Crystal record: InGaAlAs3 (Imm2)

The starting structure is that of AlAs (F-43m), with 1/3 of the Al replaced by Ga and 1/3 of the Al replaced by In in one ordered arrangement.

The geometry is from PBE (Quantum ESPRESSO, 50 Ry cutoff) under symmetry constraints. Single-point runs followed with G0W0@PBE (VASP) and TPSS (VASP). Values from the machine-learned potential PET-OMAD-S follow a separate relaxation.

Computing times, on virtual CPUs of a shared server
Method | k-points | One run
PBE (Quantum ESPRESSO) | 6×6×6 | 2 min on 8 CPUs
TPSS (VASP) | 6×6×6 | not given
HSE06@PBE (GPAW) | 3×3×3 | not given
HSEsol (VASP) | 3×3×3 | not given
G0W0@PBE (VASP) | 3×3×3 | not given
PET-OMAD-S | n/a | under 1 s on 1 CPU
One run is the wall time to compute the 6-atom cell from scratch, at fixed geometry with those k-points, plus any analysis of its bands, orbitals and charges, which differs between methods.

The G0W0@PBE gap is rough, as its k-mesh is coarse.

Property | Method and value
Band gap (eV) | PBE gives 0.27, G0W0@PBE gives 0.97, TPSS gives 0.44
Formation energy (eV/atom) | PBE gives −0.341, PET-OMAD-S gives −0.298
Volume per atom (Å³) | PBE gives 25.50, PET-OMAD-S gives 24.53
Bulk modulus (GPa) | PET-OMAD-S gives 61

The PBE gap is so narrow that the bands may be crossed or inverted. The tight-binding model GFN1-xTB has no result, as it failed a test of convergence.

At 0 K, PET-OMAD-S finds no imaginary vibration in a supercell of 24 atoms.

The crystal is orthorhombic (Imm2). Its primitive cell in fractional coordinates:
a, b, c = 4.157, 4.164, 9.317 Å; α, β, γ = 77.09°, 77.11°, 90°
Al 0.9963 0.9963 0.0075
Ga 0.3375 0.3375 0.3249
As 0.4175 0.9175 0.165
As 0.7584 0.2584 0.4831
As 0.0738 0.5738 0.8523
In 0.6664 0.6664 0.6671

Al has 4 As at 2.49 to 2.50 Å; In has 4 As at 2.64 to 2.65 Å; Ga has 4 As at 2.51 to 2.52 Å.